Relaxed structures: Cu2SiS3

Biaxial strain was applied to Cu2SiS3 in the (001) plane. Positive strain is tensile. The atoms and the rest of the lattice relaxed, so that the only stress is the imposed one.

Cu2SiS3 (Cc), relaxed in HSE06:
{"group": "Cc", "cell": {"a": 6.349, "b": 11.228, "c": 6.3, "beta": 107.8}, "sites": [["Cu", "4a", 0.0005, 0.089, 0.9991], ["Cu", "4a", 0.4975, 0.2456, 0.002], ["S", "4a", 0.1081, 0.4263, 0.3501], ["S", "4a", 0.1148, 0.2647, 0.8835], ["S", "4a", 0.1299, 0.0837, 0.3845], ["Si", "4a", 0.4751, 0.0836, 0.4783]]}

Cu2SiS3 (Cc), relaxed in r2SCAN+D3(BJ)-ATM:
{"group": "Cc", "cell": {"a": 6.281, "b": 11.059, "c": 6.263, "beta": 108.34}, "sites": [["Cu", "4a", 0.4975, 0.4127, 0.499], ["Cu", "4a", 0.4983, 0.2447, 0.0015], ["S", "4a", 0.1115, 0.4242, 0.3546], ["S", "4a", 0.1162, 0.2609, 0.8814], ["S", "4a", 0.1257, 0.0843, 0.382], ["Si", "4a", 0.4766, 0.085, 0.479]]}

Cu2SiS3 (Cc), -1.5% biaxial strain in the (001) plane, relaxed in HSE06:
{"group": "Cc", "cell": {"a": 6.256, "b": 11.061, "c": 6.348, "beta": 107.37}, "sites": [["Cu", "4a", 0.4999, 0.411, 0.4964], ["Cu", "4a", 0.5, 0.2443, 0.994], ["S", "4a", 0.3732, 0.4163, 0.117], ["S", "4a", 0.3841, 0.2368, 0.6184], ["S", "4a", 0.3922, 0.0743, 0.1539], ["Si", "4a", 0.0248, 0.4166, 0.0227]]}

Cu2SiS3 (Cc), -1.5% biaxial strain in the (001) plane, relaxed in PBEsol:
{"group": "Cc", "cell": {"a": 6.171, "b": 10.836, "c": 6.321, "beta": 108.17}, "sites": [["Cu", "4a", 0.0004, 0.257, 0.5064], ["Cu", "4a", 0.4989, 0.4135, 0.5046], ["S", "4a", 0.113, 0.4226, 0.3521], ["S", "4a", 0.1177, 0.2576, 0.8779], ["S", "4a", 0.1191, 0.085, 0.3786], ["Si", "4a", 0.4768, 0.085, 0.478]]}

Cu2SiS3 (Cc), -1.5% biaxial strain in the (001) plane, relaxed in r2SCAN+D3(BJ)-ATM:
{"group": "Cc", "cell": {"a": 6.187, "b": 10.893, "c": 6.316, "beta": 107.89}, "sites": [["Cu", "4a", 0.0012, 0.2562, 0.5063], ["Cu", "4a", 0.4973, 0.4125, 0.5037], ["S", "4a", 0.1106, 0.4236, 0.3501], ["S", "4a", 0.1173, 0.2598, 0.8796], ["S", "4a", 0.1227, 0.0842, 0.3801], ["Si", "4a", 0.4767, 0.0845, 0.4779]]}

Cu2SiS3 (Cc), +1.5% biaxial strain in the (001) plane, relaxed in HSE06:
{"group": "Cc", "cell": {"a": 6.446, "b": 11.398, "c": 6.257, "beta": 108.18}, "sites": [["Cu", "4a", 0.0017, 0.0892, 0.9955], ["Cu", "4a", 0.4949, 0.2476, 0.9992], ["S", "4a", 0.1077, 0.4269, 0.3531], ["S", "4a", 0.1138, 0.2662, 0.8853], ["S", "4a", 0.1328, 0.0834, 0.3857], ["Si", "4a", 0.4748, 0.0836, 0.4788]]}

Cu2SiS3 (Cc), +1.5% biaxial strain in the (001) plane, relaxed in PBEsol:
{"group": "Cc", "cell": {"a": 6.359, "b": 11.167, "c": 6.215, "beta": 109.06}, "sites": [["Cu", "4a", 0.4955, 0.2446, 0.9976], ["Cu", "4a", 0.4985, 0.4138, 0.4965], ["S", "4a", 0.1145, 0.4236, 0.3602], ["S", "4a", 0.1161, 0.2594, 0.8816], ["S", "4a", 0.1247, 0.0851, 0.3827], ["Si", "4a", 0.4766, 0.0859, 0.479]]}

Cu2SiS3 (Cc), +1.5% biaxial strain in the (001) plane, relaxed in r2SCAN+D3(BJ)-ATM:
{"group": "Cc", "cell": {"a": 6.375, "b": 11.225, "c": 6.216, "beta": 108.76}, "sites": [["Cu", "4a", 0.4959, 0.2457, 0.9977], ["Cu", "4a", 0.4976, 0.4127, 0.4952], ["S", "4a", 0.1121, 0.4248, 0.3581], ["S", "4a", 0.1154, 0.262, 0.8833], ["S", "4a", 0.1285, 0.0843, 0.3838], ["Si", "4a", 0.4764, 0.0853, 0.4795]]}

Cu2SiS3 (Cc), +3% biaxial strain in the (001) plane, relaxed in HSE06:
{"group": "Cc", "cell": {"a": 6.541, "b": 11.567, "c": 6.221, "beta": 108.47}, "sites": [["Cu", "4a", 0.0049, 0.0896, 0.9928], ["Cu", "4a", 0.4919, 0.2506, 0.9978], ["S", "4a", 0.1068, 0.4277, 0.3549], ["S", "4a", 0.1126, 0.2679, 0.8868], ["S", "4a", 0.1354, 0.083, 0.3864], ["Si", "4a", 0.4742, 0.0834, 0.4789]]}

Cu2SiS3 (Cc), +3% biaxial strain in the (001) plane, relaxed in PBEsol:
{"group": "Cc", "cell": {"a": 6.453, "b": 11.332, "c": 6.17, "beta": 109.49}, "sites": [["Cu", "4a", 0.4939, 0.2456, 0.9946], ["Cu", "4a", 0.4983, 0.4139, 0.4933], ["S", "4a", 0.1147, 0.424, 0.3629], ["S", "4a", 0.1156, 0.2603, 0.8835], ["S", "4a", 0.1272, 0.085, 0.3845], ["Si", "4a", 0.4762, 0.0864, 0.4789]]}

Cu2SiS3 (Cc), +3% biaxial strain in the (001) plane, relaxed in r2SCAN+D3(BJ)-ATM:
{"group": "Cc", "cell": {"a": 6.469, "b": 11.391, "c": 6.174, "beta": 109.17}, "sites": [["Cu", "4a", 0.494, 0.2472, 0.9949], ["Cu", "4a", 0.4979, 0.4127, 0.4919], ["S", "4a", 0.1122, 0.4253, 0.3608], ["S", "4a", 0.1146, 0.2632, 0.8851], ["S", "4a", 0.131, 0.0842, 0.3852], ["Si", "4a", 0.476, 0.0855, 0.4796]]}

Cu2SiS3 (Cc), +3% biaxial strain in the (001) plane, other dimensions held, relaxed in HSE06:
{"group": "Cc", "cell": {"a": 6.541, "b": 11.567, "c": 6.319, "beta": 108.3}, "sites": [["Cu", "4a", 0.0113, 0.0901, 0.9968], ["Cu", "4a", 0.4914, 0.2514, 0.0011], ["S", "4a", 0.1043, 0.4278, 0.3507], ["S", "4a", 0.1113, 0.2683, 0.8854], ["S", "4a", 0.1342, 0.0829, 0.3853], ["Si", "4a", 0.4733, 0.0827, 0.4783]]}

Cu2SiS3 (Cc), +3% biaxial strain in the (001) plane, other dimensions held, relaxed in PBEsol:
{"group": "Cc", "cell": {"a": 6.453, "b": 11.332, "c": 6.284, "beta": 109.14}, "sites": [["Cu", "4a", 0.0005, 0.0863, 0.9965], ["Cu", "4a", 0.4945, 0.2461, 0.998], ["S", "4a", 0.1132, 0.4236, 0.3598], ["S", "4a", 0.1147, 0.2606, 0.8818], ["S", "4a", 0.1267, 0.0848, 0.3826], ["Si", "4a", 0.4763, 0.0858, 0.479]]}

Cu2SiS3 (Cc), +3% biaxial strain in the (001) plane, other dimensions held, relaxed in r2SCAN+D3(BJ)-ATM:
{"group": "Cc", "cell": {"a": 6.469, "b": 11.391, "c": 6.282, "beta": 108.85}, "sites": [["Cu", "4a", 0.0002, 0.0874, 0.9952], ["Cu", "4a", 0.4947, 0.2474, 0.9983], ["S", "4a", 0.1106, 0.4251, 0.3573], ["S", "4a", 0.1138, 0.2633, 0.8836], ["S", "4a", 0.1305, 0.0841, 0.3838], ["Si", "4a", 0.4759, 0.085, 0.4793]]}
